Relaxed structures: Li2ClI

In Li2ClI, a fraction x of the Li atoms was replaced by Na. Every composition used one cell of 8 atoms with 4 of these sites, and the atoms and the lattice relaxed.

NaLiClI (Cc), relaxed in r2SCAN (doubtful: two programs disagree under PBEsol):
{"group": "Cc", "cell": {"a": 8.975, "b": 9.189, "c": 7.122, "beta": 124.04}, "sites": [["Cl", "4a", 0.3869, 0.1008, 0.0032], ["I", "4a", 0.3524, 0.3582, 0.506], ["Li", "4a", 0.4811, 0.0994, 0.7521], ["Na", "4a", 0.0296, 0.1502, 0.7387]]}

NaLiClI (Cc), relaxed in PBEsol (doubtful: two programs disagree under PBEsol):
{"group": "Cc", "cell": {"a": 8.982, "b": 9.235, "c": 6.975, "beta": 124.69}, "sites": [["Cl", "4a", 0.3878, 0.1006, 0.0038], ["I", "4a", 0.3516, 0.3569, 0.5076], ["Li", "4a", 0.4819, 0.0994, 0.7519], ["Na", "4a", 0.0287, 0.1491, 0.7367]]}

Na3LiCl2I2 (C2), relaxed in PBEsol:
{"group": "C2", "cell": {"a": 13.491, "b": 6.549, "c": 6.511, "beta": 114.64}, "sites": [["Cl", "4c", 0.1144, 0.3647, 0.3836], ["I", "4c", 0.1183, 0.903, 0.8446], ["Li", "2b", 0, 0.1743, 0.5], ["Na", "2a", 0, 0.5732, 0], ["Na", "4c", 0.2466, 0.1085, 0.2965]]}

Na2ClI (I-42d), relaxed in PBEsol:
{"group": "I-42d", "cell": {"a": 6.726, "c": 12.662}, "sites": [["Cl", "4b", 0, 0, 0.5], ["I", "4a", 0, 0, 0], ["Na", "8d", 0.2019, 0.75, 0.625]]}
